Relaxed structures: SnSi2CGe2

In SnSi2CGe2, one C atom in 4 was replaced by B, N or P. All runs used one cell of 24 atoms, in which the atoms and the lattice relaxed.

B substituting for C in SnSi2CGe2 (P3m1), 1 in 4, relaxed in r2SCAN (VASP):
{"group": "P3m1", "cell": {"a": 7.59, "c": 9.44}, "sites": [["B", "1a", 0, 0, 0.5626], ["C", "3d", 0.0012, 0.5006, 0.5622], ["Ge", "1b", "1/3", "2/3", 0.2674], ["Ge", "1c", "2/3", "1/3", 0.9155], ["Ge", "3d", 0.1689, 0.3378, 0.9187], ["Ge", "3d", 0.3358, 0.1679, 0.2601], ["Si", "1a", 0, 0, 0.3542], ["Si", "1b", "1/3", "2/3", 0.0163], ["Si", "3d", 0.334, 0.167, 0.0076], ["Si", "3d", 0.5001, 0.0003, 0.3638], ["Sn", "1c", "2/3", "1/3", 0.6357], ["Sn", "3d", 0.1668, 0.3335, 0.6371]]}

B substituting for C in SnSi2CGe2 (P3m1), 1 in 4, relaxed in PBEsol (VASP):
{"group": "P3m1", "cell": {"a": 7.566, "c": 9.434}, "sites": [["B", "1a", 0, 0, 0.5637], ["C", "3d", 0.0012, 0.5006, 0.5632], ["Ge", "1b", "1/3", "2/3", 0.2679], ["Ge", "1c", "2/3", "1/3", 0.9146], ["Ge", "3d", 0.1691, 0.3382, 0.9174], ["Ge", "3d", 0.3358, 0.1679, 0.2599], ["Si", "1a", 0, 0, 0.355], ["Si", "1b", "1/3", "2/3", 0.0168], ["Si", "3d", 0.3338, 0.1669, 0.0075], ["Si", "3d", 0.5003, 0.0006, 0.3644], ["Sn", "1c", "2/3", "1/3", 0.6355], ["Sn", "3d", 0.1668, 0.3337, 0.6364]]}

N substituting for C in SnSi2CGe2 (P3m1), 1 in 4, relaxed in r2SCAN (VASP):
{"group": "P3m1", "cell": {"a": 7.637, "c": 9.286}, "sites": [["C", "3d", 0.0004, 0.5002, 0.5606], ["Ge", "1b", "1/3", "2/3", 0.265], ["Ge", "1c", "2/3", "1/3", 0.9213], ["Ge", "3d", 0.1661, 0.3322, 0.919], ["Ge", "3d", 0.3313, 0.1656, 0.2676], ["N", "1a", 0, 0, 0.5597], ["Si", "1a", 0, 0, 0.3644], ["Si", "1b", "1/3", "2/3", 0.0074], ["Si", "3d", 0.3325, 0.1663, 0.0102], ["Si", "3d", 0.5001, 0.0002, 0.3571], ["Sn", "1c", "2/3", "1/3", 0.6359], ["Sn", "3d", 0.1701, 0.3403, 0.6342]]}

N substituting for C in SnSi2CGe2 (P3m1), 1 in 4, relaxed in PBEsol (VASP):
{"group": "P3m1", "cell": {"a": 7.62, "c": 9.27}, "sites": [["C", "3d", 0.0004, 0.5002, 0.5612], ["Ge", "1b", "1/3", "2/3", 0.2649], ["Ge", "1c", "2/3", "1/3", 0.9206], ["Ge", "3d", 0.1661, 0.3321, 0.9182], ["Ge", "3d", 0.3309, 0.1655, 0.2678], ["N", "1a", 0, 0, 0.5617], ["Si", "1a", 0, 0, 0.3654], ["Si", "1b", "1/3", "2/3", 0.007], ["Si", "3d", 0.3325, 0.1662, 0.0102], ["Si", "3d", 0.5001, 0.0002, 0.3572], ["Sn", "1c", "2/3", "1/3", 0.6352], ["Sn", "3d", 0.1704, 0.3408, 0.6338]]}

P substituting for C in SnSi2CGe2 (P3m1), 1 in 4, relaxed in r2SCAN (VASP):
{"group": "P3m1", "cell": {"a": 7.734, "c": 9.389}, "sites": [["C", "3d", 0.5007, 0.0013, 0.5609], ["Ge", "1b", "1/3", "2/3", 0.2722], ["Ge", "1c", "2/3", "1/3", 0.9096], ["Ge", "3d", 0.1683, 0.3367, 0.9267], ["Ge", "3d", 0.3423, 0.1711, 0.2615], ["P", "1a", 0, 0, 0.5666], ["Si", "1a", 0, 0, 0.326], ["Si", "1b", "1/3", "2/3", 0.019], ["Si", "3d", 0.0001, 0.5001, 0.3595], ["Si", "3d", 0.3386, 0.1693, 0.0056], ["Sn", "1c", "2/3", "1/3", 0.6266], ["Sn", "3d", 0.1866, 0.3733, 0.6458]]}

P substituting for C in SnSi2CGe2 (P3m1), 1 in 4, relaxed in PBEsol (VASP):
{"group": "P3m1", "cell": {"a": 7.719, "c": 9.367}, "sites": [["C", "3d", 0.5005, 0.001, 0.562], ["Ge", "1b", "1/3", "2/3", 0.2727], ["Ge", "1c", "2/3", "1/3", 0.9078], ["Ge", "3d", 0.1683, 0.3365, 0.9267], ["Ge", "3d", 0.3432, 0.1716, 0.2616], ["P", "1a", 0, 0, 0.5663], ["Si", "1a", 0, 0, 0.3244], ["Si", "1b", "1/3", "2/3", 0.0191], ["Si", "3d", 0.0003, 0.5001, 0.36], ["Si", "3d", 0.3394, 0.1697, 0.0054], ["Sn", "1c", "2/3", "1/3", 0.6254], ["Sn", "3d", 0.1866, 0.3732, 0.6458]]}
